TiIrAl2 (I-4m2)

TiIrAl2 was derived from TiAgAl2 (I-4m2; itself made from TiAl3 by substitution) by replacing Ag by Ir.

How was it computed?
Structure relaxed by PBEsol in a DFT program. Relaxed separately: the machine-learned potential SevenNet-0.

Computing times, on virtual CPUs of a shared Intel Xeon (Granite Rapids) server
Method | k-points | One run
PBEsol | 10×10×10 | 22 s on 1 CPU
r2SCAN | 10×10×10 | 2 min on 1 CPU
SevenNet-0 | n/a | under 1 s on 1 CPU
One run is the wall time to compute the 4-atom cell from scratch, at fixed geometry with those k-points, plus any analysis of its bands, orbitals and charges, which differs between methods.

The plasma energy is the unscreened one, from the bands' slopes on the Fermi surface, which was sampled on a fine grid of its own, and not on the k-mesh. It is not the plasmon's energy, which is shifted by transitions between bands. Among metals that have been measured, Drude fits to optical data mostly come within 10% of such values for simple and noble metals. They are up to about 40% lower for transition metals and their compounds, and lower still for strongly correlated ones. The mean over directions is a root mean square, and can be far from the value in any one direction: here the values in the basal plane and along c differ by a factor of up to 2.0. Spin-orbit coupling can matter with Ir: in tests on metals with 5d elements, it lowered the plasma energy by 5% typically and 17% at most. The resistivity is only the part that phonons cause in a perfect, ordered crystal, by the Boltzmann equation with harmonic phonons and no thermal expansion. In tests, half of 39 compounds measured 1.2 to 2 times PBEsol's, in part from their defects. A third measured more, carbides often several times as much, and a few somewhat less. Spin-orbit coupling is left out, and can matter with Ir: in tests with Ta, W, Re, Ir and Pt, leaving it out put the resistivity 4 to 36% low. The mean over directions is the inverse of the mean conductivity, and is near a polycrystal's value.

Where are the atoms?
The crystal is tetragonal (I-4m2). Its primitive cell in fractional coordinates:
a, b, c = 3.885, 3.885, 4.73 Å; α, β, γ = 114.25°, 114.25°, 90°
Al 0.5 0.5 0
Al 0.25 0.75 0.5
Ti 0 0 0
Ir 0.75 0.25 0.5

What does the calculation predict?
Property | PBEsol | SevenNet-0
Formation energy (eV/atom) | −0.657 | −0.767
Volume per atom (Å³) | 14.53 | 14.94
Resistivity from phonons at 300 K (mean over directions), in μΩ cm | 43.5 | n/a
Drude plasma energy (mean over directions), in eV | 4.31 | n/a

It has no band gap in PBEsol, and the states at the Fermi level are mainly Ti d and Ir d.

What is known of its stability?
At 0 K, PBEsol finds no imaginary vibration in a supercell of 108 atoms, though SevenNet-0 finds it unstable, with imaginary vibration in a supercell of 32 atoms (down to 69i cm⁻¹).